Relaxed structures: TaAu2Cu

The outermost plane of Au on both faces of a (110) film of TaAu2Cu was replaced by Li, Pd or Ag. The film has 16 atoms in its cell. They relaxed, at the in-plane lattice that an earlier step gave it.

A (110) film of TaAu2Cu, about 8 Å thick, relaxed in PBEsol:
16
Lattice="7.7446 0 0 0 4.026 0 0 0 19.0777" pbc="T T F"
Au 1.964 0 6.414
Au 4.273 2.013 6.492
Cu 5.951 0 6.674
Ta 7.716 2.013 6.694
Au 4.126 0 8.527
Au 2.097 2.013 8.48
Ta 0.07 0 8.567
Cu 5.915 2.013 8.588
Cu 5.915 0 10.49
Ta 0.07 2.013 10.51
Au 2.097 0 10.598
Au 4.126 2.013 10.551
Ta 7.716 0 12.384
Cu 5.951 2.013 12.403
Au 4.273 0 12.585
Au 1.964 2.013 12.664

A (110) film of TaAu2Cu, about 8 Å thick, with Li for the outermost Au, relaxed in PBEsol:
16
Lattice="7.7446 0 0 0 4.026 0 0 0 19.2499" pbc="T T F"
Li 2.167 0 6.604
Li 4.311 2.013 6.65
Cu 5.969 0 6.922
Ta 7.573 2.013 6.986
Au 2.148 2.013 8.385
Au 4.03 0 8.51
Ta 0.114 0 8.739
Cu 5.8 2.013 8.763
Cu 5.8 0 10.487
Ta 0.114 2.013 10.511
Au 4.03 2.013 10.739
Au 2.148 0 10.865
Ta 7.573 0 12.264
Cu 5.969 2.013 12.328
Li 4.311 0 12.6
Li 2.167 2.013 12.646

A (110) film of TaAu2Cu, about 8 Å thick, with Pd for the outermost Au, relaxed in PBEsol:
16
Lattice="7.7446 0 0 0 4.026 0 0 0 19.2499" pbc="T T F"
Pd 1.826 0 6.572
Pd 4.334 2.013 6.681
Cu 5.973 0 6.825
Ta 0.01 2.013 6.825
Au 2.127 2.013 8.519
Au 4.09 0 8.564
Ta 0.101 0 8.689
Cu 5.905 2.013 8.699
Cu 5.905 0 10.551
Ta 0.101 2.013 10.56
Au 2.127 0 10.731
Au 4.09 2.013 10.686
Ta 0.01 0 12.425
Cu 5.973 2.013 12.425
Pd 4.334 0 12.569
Pd 1.826 2.013 12.678

A (110) film of TaAu2Cu, about 8 Å thick, with Ag for the outermost Au, relaxed in PBEsol:
16
Lattice="7.7446 0 0 0 4.026 0 0 0 19.2499" pbc="T T F"
Ag 2.077 0 6.51
Ag 4.256 2.013 6.546
Cu 5.963 0 6.803
Ta 7.658 2.013 6.837
Au 2.1 2.013 8.527
Au 4.108 0 8.588
Ta 0.07 0 8.675
Cu 5.881 2.013 8.695
Cu 5.881 0 10.555
Ta 0.07 2.013 10.574
Au 2.1 0 10.723
Au 4.108 2.013 10.662
Ta 7.658 0 12.413
Cu 5.963 2.013 12.447
Ag 4.256 0 12.704
Ag 2.077 2.013 12.74
